Crystal record: W4BSe (I-4m2)

This crystal was built from W4CS (I-4m2; itself made from Mo2N by substitution) by replacing C by B, then replacing S by Se.

How was it computed?
We optimised the atoms and lattice with plane-wave PBE in GPAW, keeping the symmetry. For comparison we relaxed it with the machine-learned potential PET-MAD-S 1.6.

Computing times, on virtual CPUs of a shared server
Method | k-points | One run
PBE (GPAW) | 10×10×10 | 2.3 min on 8 CPUs
r2SCAN+rVV10 (VASP) | 10×10×10 | not given
PET-MAD-S 1.6 | n/a | under 1 s on 1 CPU
One run is the wall time to compute the 6-atom cell from scratch, at fixed geometry with those k-points, plus any analysis of its bands, orbitals and charges, which differs between methods.

A machine-learned potential finds that this structure, once disturbed, distorts and gains at least 466 meV per atom. The density of states is a broadened average over interpolated bands, and can be 20% or more from the value at the Fermi level itself.

Where are the atoms?
{"space_group": "I-4m2 (No. 119)", "abc_angstrom": [4.774, 4.774, 8.07], "angles": [90, 90, 90], "sites": [["B", "2d", 0.5, 0, 0.25], ["Se", "2b", 0, 0, 0.5], ["W", "4f", 0, 0.5, 0.0245], ["W", "4e", 0, 0, 0.1969]]}

What does the calculation predict?
Property | PBE | PET-MAD-S 1.6
Formation energy (eV/atom) | 0.807 | n/a
Volume per atom (Å³) | 15.33 | 15.16
Density of states at E_F (states/eV per atom) | 0.79 | n/a

It has no band gap in PBE, and the states at the Fermi level are mainly W d.

What is known of its stability?
At 0 K, PET-MAD-S 1.6 finds it unstable, with imaginary vibration at the zone centre (down to 109i cm⁻¹). In PBE it is unstable against its elements.